Relaxed structures: CdNiTi2O6

In CdNiTi2O6, one Cd atom in 4 was replaced by Ag or Bi. All runs used one cell of 40 atoms, in which the atoms and the lattice relaxed.

CdNiTi2O6 (R3), spin-polarized, relaxed in PBE (VASP):
{"group": "R3", "cell": {"a": 5.194, "c": 14.343}, "sites": [["Cd", "3a", 0, 0, 0.3644], ["Ni", "3a", 0, 0, 0.6488], ["O", "9b", 0.0172, 0.4068, 0.4199], ["O", "9b", 0.0182, 0.674, 0.9077], ["Ti", "3a", 0, 0, 0.1483], ["Ti", "3a", 0, 0, 0.8559]]}

Ag substituting for Cd in CdNiTi2O6 (R3), 1 in 4, spin-polarized, relaxed in PBE (VASP):
{"group": "R3", "cell": {"a": 10.387, "c": 14.306}, "sites": [["Ag", "3a", 0, 0, 0.638], ["Cd", "9b", 0.001, 0.5007, 0.6348], ["Ni", "3a", 0, 0, 0.3507], ["Ni", "9b", 0.0022, 0.501, 0.3507], ["O", "9b", 0.0081, 0.3045, 0.5809], ["O", "9b", 0.0083, 0.6714, 0.0917], ["O", "9b", 0.0086, 0.1721, 0.0921], ["O", "9b", 0.0095, 0.8043, 0.58], ["O", "9b", 0.0279, 0.8699, 0.2468], ["O", "9b", 0.1623, 0.0009, 0.7607], ["O", "9b", 0.1636, 0.4906, 0.092], ["O", "9b", 0.1752, 0.1375, 0.9134], ["Ti", "3a", 0, 0, 0.1437], ["Ti", "3a", 0, 0, 0.8499], ["Ti", "9b", 0.0013, 0.5006, 0.1442], ["Ti", "9b", 0.167, 0.8328, 0.1852]]}

Bi substituting for Cd in CdNiTi2O6 (R3), 1 in 4, spin-polarized, relaxed in PBE (VASP):
{"group": "R3", "cell": {"a": 10.427, "c": 14.514}, "sites": [["Bi", "3a", 0, 0, 0.6392], ["Cd", "9b", 0.1667, 0.3352, 0.9692], ["Ni", "3a", 0, 0, 0.3523], ["Ni", "9b", 0.1684, 0.3377, 0.6862], ["O", "9b", 0.0071, 0.8008, 0.5767], ["O", "9b", 0.0073, 0.3032, 0.5794], ["O", "9b", 0.0098, 0.6719, 0.0908], ["O", "9b", 0.0126, 0.1728, 0.0927], ["O", "9b", 0.0269, 0.8697, 0.2455], ["O", "9b", 0.1597, 0.0047, 0.76], ["O", "9b", 0.1612, 0.4914, 0.0926], ["O", "9b", 0.1753, 0.1395, 0.9147], ["Ti", "3a", 0, 0, 0.1466], ["Ti", "3a", 0, 0, 0.8576], ["Ti", "9b", 0.0021, 0.5038, 0.1449], ["Ti", "9b", 0.0055, 0.5001, 0.8488]]}
